Computed properties of Fe2CoNiGe8 (Immm)

Fe2CoNiGe8 was modelled from FeCoGe4 (Cmmm) by replacing 50% of the Co by Ni in an ordered pattern.

How was it computed?
The geometry is from r2SCAN (our DFT code, 500 eV cutoff) under symmetry constraints. Values from the hybrid HSE06 (our DFT code) and PBEsol (our DFT code) follow a separate relaxation.

Computing times, on virtual CPUs of a shared AMD EPYC server
Method | k-points | One run
r2SCAN (our DFT code) | 6×6×6 | 2 min on 2 CPUs
r2SCAN (VASP) | 6×6×6 | not given
PBEsol (our DFT code) | 6×6×6 | 2.4 min on 1 CPU
r2SCAN (our DFT code, second run) | 6×6×6 | 98 s on 2 CPUs
HSE06 (our DFT code) | 6×6×6 | 2.1 min on 16 CPUs
PBEsol+DMFT (w2dynamics) | 6×6×6 | not given
One run is the wall time to compute the 12-atom cell from scratch, at fixed geometry with those k-points, plus any analysis of its bands, orbitals and charges, which differs between methods. DMFT's k-points and times are for primitive cells, which can have fewer atoms, and one run covers its bands and all the iterations of its loop.

r2SCAN tends to overstate a metal's moments. HSE06 tends to make a metal's bands too wide and its moments too large, so a GGA is often nearer to measurement. Bulk Fe2CoNiGe8 was computed with parallel spins. At its relaxed geometry under PBEsol, one antiparallel start ends about 15 meV per magnetic atom higher, and no other order was tried. That test may not hold for r2SCAN, which finds much larger moments.

Where are the atoms?
The crystal is orthorhombic (Immm). Its primitive cell in POSCAR format:
Fe2CoNiGe8
1.0
0 0 6.1819
4.033 -4.0303 3.0909
4.033 4.0303 3.0909
Fe Ni Co Ge
2 1 1 8
Direct
0.002 0 0
0.498 0 0
0.75 0.5 0.5
0.25 0.5 0.5
0.7114 0.2842 0.2842
0.2201 0.2842 0.2842
0.2799 0.7158 0.7158
0.7886 0.7158 0.7158
0.75 0.7863 0.2137
0.25 0.7833 0.2167
0.75 0.2137 0.7863
0.25 0.2167 0.7833

What does the calculation predict?
Property | Method and value
Formation energy (eV/atom) | r2SCAN gives 0.105, PBEsol gives −0.098
Spin moment per atom (μB) | r2SCAN gives 0.12, HSE06 gives 0.20, PBEsol gives 0.10
Volume per atom (Å³) | r2SCAN gives 16.75, PBEsol gives 16.44
Bulk modulus (GPa) | PBEsol gives 121

It has no band gap in r2SCAN. It has none in HSE06 either. Dynamical mean-field theory (PBEsol+DMFT in w2dynamics; U = 7.3 eV and J = 0.88 eV on Co d; U = 6.6 eV and J = 0.82 eV on Fe d; U = 8.5 eV and J = 0.93 eV on Ni d) describes the paramagnet at 600 K. Such results depend on U and J. The paramagnet is a metal whose quasiparticles are damped, so its mass enhancement is rough. It has a mass enhancement of 1.7 and no large unscreened d moment.

What is known of its stability?
At 0 K, PBEsol finds no imaginary vibration at the zone centre. In r2SCAN it is unstable against its elements.